Relaxed structures: In2GaAlN4

One point defect at a time was put into In2GaAlN4: N vacancy (next to 1 Ga and 3 In); Al interstitial. The perfect cell has 32 atoms. Its lattice was held, and the atoms relaxed.

A neutral N vacancy (next to 1 Ga and 3 In) in In2GaAlN4 (P21), 32-atom cell, relaxed in PBEsol:
31
Lattice="-3.3199 0 -5.8575 6.6383 5.3521 -0.0003 6.6383 -5.3521 -0.0003" pbc="T T T"
N 5.774 -1.969 -5.543
N 2.531 -1.894 -5.525
Ga -0.844 0.059 -5.486
N 5.775 3.437 -5.526
N 2.525 3.454 -5.53
Al 2.487 0.028 -5.381
Ga 5.804 0.011 -5.389
Al 9.146 0.024 -5.355
N 2.392 0.538 -3.564
In 5.807 -2.805 -3.516
In 2.481 -2.663 -3.491
N 5.817 0.542 -3.539
N 9.208 0.529 -3.536
In 2.486 2.7 -3.491
In 5.818 2.665 -3.488
In 4.115 -0.008 -2.402
In 7.496 -0.004 -2.351
In 0.646 0.056 -2.396
In 10.953 0.069 -2.369
N 7.443 -2.158 -2.288
N 4.169 -2.149 -2.315
N 7.471 3.249 -2.278
N 4.155 3.272 -2.323
Ga 4.17 -2.651 -0.451
Al 7.452 -2.648 -0.472
Ga 4.166 2.719 -0.478
Al 7.452 2.715 -0.472
N 7.429 -4.569 -0.302
N 4.187 0.73 -0.346
N 10.829 0.731 -0.273
N 7.428 0.782 -0.309

A neutral Al interstitial in In2GaAlN4 (P21), 32-atom cell, relaxed in PBEsol:
33
Lattice="-3.3199 0 -5.8575 6.6383 5.3521 -0.0003 6.6383 -5.3521 -0.0003" pbc="T T T"
N 2.627 -2.122 -5.676
N 5.86 -1.913 -5.523
Al 2.643 -0.275 -5.494
N 5.807 3.449 -5.53
N 2.63 3.675 -5.539
Ga 5.854 0.037 -5.353
Ga -0.74 0.073 -5.384
Al 9.24 0.213 -5.45
In 1.708 1.575 -3.954
N 2.442 -0.357 -3.567
N 9.224 0.42 -3.561
In 2.525 -2.617 -3.538
N 5.752 0.566 -3.514
N -0.562 0.686 -3.548
In 5.661 2.697 -3.501
In 5.949 -2.434 -3.426
Al 9.188 -1.545 -3.388
N 4.204 -2.277 -2.291
N 7.642 -1.76 -2.256
In 4.131 -0.07 -2.326
In 11.002 0.323 -2.319
In 7.438 0.397 -2.26
N 4.083 3.478 -2.348
N 7.421 2.837 -2.228
In 0.749 -0.368 -2.141
Al 7.631 -2.606 -0.576
Ga 4.242 2.877 -0.519
Ga 4.159 -2.658 -0.427
N 0.956 0.845 -0.358
N 4.343 0.744 -0.307
Al 7.458 2.686 -0.332
N 10.844 0.772 -0.223
N 7.457 0.784 -0.129
